Relaxed structures: Mg2SiO4

In Mg2SiO4, one Mg atom in 12 (4-fold site) was replaced by Y or Lu. All runs used one cell of 42 atoms, in which the atoms and the lattice relaxed.

Y substituting for Mg (4-fold site) in Mg2SiO4 (Cmc21), 1 in 12, relaxed in r2SCAN:
42
Lattice="4.2377 4.7821 -0.005 -4.2377 4.7821 -0.005 0 -0.01 9.4488" pbc="T T T"
Mg 0.064 0.927 0.184
Mg -1.476 5.709 0.179
O -1.379 2.01 1.374
O 1.413 1.969 1.357
O -0.034 6.792 1.368
Mg 0.009 3.439 1.635
Mg 2.816 3.439 1.635
Mg -2.825 3.476 1.695
O -0.011 0.086 2.336
O -1.402 4.868 2.331
O 1.413 4.869 2.297
Si -2.825 6.021 2.991
Si -0.006 6.008 2.977
Si 2.831 6.008 2.977
O 0.015 2.336 3.418
O -1.427 7.118 3.413
O 1.413 7.102 3.392
O -2.825 5.201 4.491
O 0.008 5.185 4.479
O 2.817 5.185 4.479
Mg 1.413 3.74 4.728
Mg -1.414 3.789 4.808
Mg 0.001 8.571 4.803
O 0.012 2.825 6.045
O -1.425 7.607 6.04
O 1.413 7.59 6.01
Mg -2.825 6.136 6.315
Mg -0.009 6.112 6.273
Mg 2.834 6.112 6.273
O -1.443 4.711 7.047
O 0.03 9.493 7.042
O 1.413 4.749 7.148
Si -2.825 3.635 7.604
Si -0.01 3.505 7.679
Si 2.835 3.505 7.679
O -1.417 2.441 8.049
O 0.004 7.224 8.044
O 1.413 2.442 8.103
O -2.825 4.278 9.228
O -0.072 4.266 9.229
O 2.897 4.266 9.229
Y 1.413 5.886 9.314

Y substituting for Mg (4-fold site) in Mg2SiO4 (Cmc21), 1 in 12, relaxed in PBEsol:
42
Lattice="4.2491 4.7828 -0.0016 -4.2491 4.7828 -0.0016 0 -0.0032 9.4546" pbc="T T T"
Mg 0.068 0.955 0.134
Mg -1.484 5.738 0.132
O -1.385 2.008 1.364
O 1.416 1.972 1.352
O -0.032 6.791 1.362
Mg 0.007 3.445 1.638
Mg 2.826 3.445 1.638
Mg -2.833 3.487 1.694
O -0.009 0.086 2.349
O -1.408 4.869 2.348
O 1.416 4.877 2.297
Si -2.833 6.019 2.992
Si -0.007 6.009 2.98
Si 2.84 6.009 2.98
O 0.01 2.347 3.423
O -1.427 7.13 3.422
O 1.416 7.116 3.402
O -2.833 5.206 4.507
O 0.011 5.187 4.491
O 2.822 5.187 4.491
Mg 1.416 3.739 4.727
Mg -1.417 3.782 4.785
Mg 0.001 8.565 4.784
O 1.416 7.593 6.03
O 0.012 2.828 6.052
O -1.428 7.611 6.05
Mg -2.833 6.137 6.322
Mg -0.01 6.115 6.282
Mg 2.842 6.115 6.282
O -1.439 4.711 7.075
O 0.023 9.494 7.073
O 1.416 4.751 7.168
Si -2.833 3.631 7.621
Si -0.01 3.519 7.687
Si 2.843 3.519 7.687
O -1.407 2.422 8.077
O 1.416 2.435 8.124
O -0.01 7.205 8.075
O -2.833 4.282 9.243
O -0.068 4.288 9.244
O 2.9 4.288 9.244
Y 1.416 5.893 9.337

Y substituting for Mg (4-fold site) in Mg2SiO4 (Cmc21), 1 in 12, relaxed in r2SCAN+SOC:
42
Lattice="4.2374 4.7823 -0.0049 -4.2374 4.7823 -0.0049 0 -0.0098 9.4484" pbc="T T T"
Mg 0.064 0.927 0.182
Mg -1.476 5.71 0.177
O -1.378 2.01 1.373
O 1.412 1.969 1.357
O -0.034 6.792 1.368
Mg 0.01 3.44 1.635
Mg 2.815 3.44 1.635
Mg -2.825 3.476 1.695
O -0.01 0.085 2.336
O -1.402 4.868 2.331
O 1.412 4.87 2.296
Si -2.825 6.021 2.991
Si -0.006 6.008 2.977
Si 2.831 6.008 2.977
O 0.015 2.336 3.418
O -1.427 7.118 3.413
O 1.412 7.103 3.393
O -2.825 5.202 4.491
O 0.008 5.185 4.479
O 2.817 5.185 4.479
Mg 1.412 3.739 4.728
Mg -1.414 3.79 4.808
Mg 0.001 8.572 4.803
O 0.012 2.825 6.045
O -1.425 7.607 6.04
O 1.412 7.59 6.01
Mg -2.825 6.136 6.315
Mg -0.009 6.113 6.273
Mg 2.834 6.113 6.273
O -1.442 4.711 7.047
O 0.029 9.494 7.042
O 1.412 4.749 7.148
Si -2.825 3.634 7.604
Si -0.01 3.506 7.678
Si 2.835 3.506 7.678
O -1.417 2.442 8.049
O 0.005 7.224 8.044
O 1.412 2.441 8.103
O -2.825 4.279 9.228
O -0.072 4.266 9.229
O 2.897 4.266 9.229
Y 1.412 5.887 9.315

Lu substituting for Mg (4-fold site) in Mg2SiO4 (Cmc21), 1 in 12, relaxed in r2SCAN:
42
Lattice="4.232 4.7634 -0.0025 -4.232 4.7634 -0.0025 0 -0.0049 9.4326" pbc="T T T"
Mg 0.062 0.954 0.14
Mg -1.473 5.718 0.138
O -1.389 1.993 1.348
O 1.411 1.967 1.349
O -0.022 6.756 1.346
Mg 0.005 3.431 1.629
Mg 2.816 3.431 1.629
Mg -2.821 3.468 1.678
O -0.008 0.084 2.339
O -1.402 4.847 2.337
O 1.411 4.851 2.297
Si -2.821 5.993 2.981
Si -0.004 5.982 2.971
Si 2.826 5.982 2.971
O 0.004 2.334 3.406
O -1.415 7.097 3.404
O 1.411 7.084 3.386
O -2.821 5.185 4.491
O 0.009 5.167 4.479
O 2.812 5.167 4.479
Mg 1.411 3.722 4.715
Mg -1.411 3.764 4.779
Mg 0.001 8.527 4.777
O 0.011 2.813 6.044
O -1.422 7.576 6.041
O 1.411 7.559 6.018
Mg -2.821 6.109 6.309
Mg -0.008 6.087 6.273
Mg 2.829 6.087 6.273
O -1.434 4.688 7.057
O 0.024 9.452 7.055
O 1.411 4.739 7.155
Si -2.821 3.612 7.609
Si -0.01 3.504 7.672
Si 2.831 3.504 7.672
O -1.41 2.412 8.066
O 1.411 2.429 8.105
O -0.001 7.176 8.064
O -2.821 4.275 9.218
O -0.056 4.283 9.219
O 2.877 4.283 9.219
Lu 1.411 5.865 9.313

Lu substituting for Mg (4-fold site) in Mg2SiO4 (Cmc21), 1 in 12, relaxed in PBEsol:
42
Lattice="4.2401 4.7714 -0.0017 -4.2401 4.7714 -0.0017 0 -0.0034 9.4408" pbc="T T T"
Mg 0.062 0.97 0.109
Mg -1.475 5.741 0.107
O -1.393 1.993 1.344
O 1.413 1.969 1.347
O -0.021 6.764 1.342
Mg 0.004 3.437 1.63
Mg 2.823 3.437 1.63
Mg -2.827 3.477 1.675
O -1.406 4.854 2.349
O 1.413 4.863 2.294
O -0.007 0.082 2.351
Si -2.827 6 2.983
Si -0.005 5.991 2.973
Si 2.832 5.991 2.973
O 0.002 2.345 3.413
O -1.415 7.116 3.411
O 1.413 7.104 3.393
O -2.827 5.196 4.503
O 0.012 5.175 4.487
O 2.815 5.175 4.487
Mg 1.413 3.724 4.714
Mg -1.414 3.766 4.765
Mg 0.001 8.538 4.763
O 0.011 2.82 6.049
O -1.424 7.591 6.048
O 1.413 7.575 6.026
Mg -2.827 6.117 6.318
Mg -0.008 6.099 6.278
Mg 2.834 6.099 6.278
O -1.43 4.697 7.078
O 0.017 9.468 7.076
O 1.413 4.746 7.171
Si -2.827 3.611 7.623
Si -0.01 3.518 7.679
Si 2.837 3.518 7.679
O -1.412 2.407 8.083
O 1.413 2.427 8.12
O -0.001 7.178 8.082
O -2.827 4.284 9.231
O -0.053 4.295 9.235
O 2.88 4.295 9.235
Lu 1.413 5.872 9.33

Lu substituting for Mg (4-fold site) in Mg2SiO4 (Cmc21), 1 in 12, relaxed in r2SCAN+SOC:
42
Lattice="4.2317 4.7641 -0.0024 -4.2317 4.7641 -0.0024 0 -0.0049 9.4323" pbc="T T T"
Mg 0.062 0.954 0.143
Mg -1.472 5.718 0.14
O -1.389 1.993 1.348
O 1.411 1.968 1.35
O -0.021 6.757 1.345
Mg 0.005 3.432 1.628
Mg 2.816 3.432 1.628
Mg -2.821 3.468 1.678
O -0.008 0.084 2.338
O -1.402 4.848 2.336
O 1.411 4.851 2.297
Si -2.821 5.994 2.981
Si -0.004 5.983 2.971
Si 2.825 5.983 2.971
O 0.004 2.334 3.406
O -1.415 7.098 3.403
O 1.411 7.085 3.386
O -2.821 5.186 4.49
O 0.009 5.168 4.478
O 2.812 5.168 4.478
Mg 1.411 3.722 4.714
Mg -1.411 3.765 4.781
Mg 0.001 8.529 4.778
O 0.011 2.813 6.044
O -1.422 7.577 6.041
O 1.411 7.559 6.018
Mg -2.821 6.109 6.309
Mg -0.008 6.088 6.273
Mg 2.829 6.088 6.273
O -1.434 4.688 7.055
O 0.024 9.452 7.053
O 1.411 4.739 7.155
Si -2.821 3.612 7.608
Si -0.01 3.505 7.672
Si 2.831 3.505 7.672
O -1.41 2.413 8.067
O 1.411 2.43 8.105
O 0 7.178 8.064
O -2.821 4.277 9.217
O -0.056 4.285 9.219
O 2.877 4.285 9.219
Lu 1.411 5.865 9.313
